Computed properties of WMo2Ge4Si2 (Fmm2)

The starting structure is that of MoGe2 (I4/mmm), with 1/3 of the Ge replaced by Si and 1/3 of the Mo replaced by W in one ordered arrangement.

The geometry is from r2SCAN (our DFT code, 500 eV cutoff) under symmetry constraints. Values from PBEsol (our DFT code) and the machine-learned potential MACE-MPA-0 follow a separate relaxation.

Computing times, on virtual CPUs of a shared AMD EPYC server
Method | k-points | One run
r2SCAN (our DFT code) | 8×8×8 | 1.7 min on 2 CPUs
r2SCAN (VASP) | 8×8×8 | not given
PBEsol (our DFT code) | 8×8×8 | 1.9 min on 1 CPU
r2SCAN+SOC (our DFT code) | 8×8×8 | 3.2 min on 2 CPUs
HSE06 (our DFT code) | 8×8×8 | 2 min on 8 CPUs
MACE-MPA-0 | n/a | under 1 s on 1 CPU
One run is the wall time to compute the 9-atom cell from scratch, at fixed geometry with those k-points, plus any analysis of its bands, orbitals and charges, which differs between methods.

The density of states is a broadened average over interpolated bands, and can be 20% or more from the value at the Fermi level itself.

Orthorhombic, Fmm2 (No. 42), with a = 4.648 Å, b = 8.061 Å, c = 13.927 Å
Si 8c (0, 0.160, 0.1668)
Ge 8c (0, 0.336, 0.0018), 8c (0, 0.336, 0.3314)
Mo 4a (0, 0, 0.6669), 4a (0, 0, 0.3306)
W 4a (0, 0, 0.0025)

At 0 K, PBEsol finds no imaginary vibration at the zone centre.

Property | r2SCAN | PBEsol | MACE-MPA-0
Formation energy (eV/atom) | −0.132 | −0.279 | −0.182
Volume per atom (Å³) | 14.50 | 14.34 | 14.88
Bulk modulus (GPa) | n/a | 196 | 180
Density of states at E_F (states/eV per atom) | 0.11 | 0.17 | n/a
Shear modulus (GPa) | n/a | 164 | 145
Debye temperature from elasticity (K) | n/a | 566 | 536
Highest phonon at Γ (cm⁻¹) | n/a | 378 | 359

It has no band gap in r2SCAN, and the states at the Fermi level are mainly Mo d and W d. It has none in HSE06 either.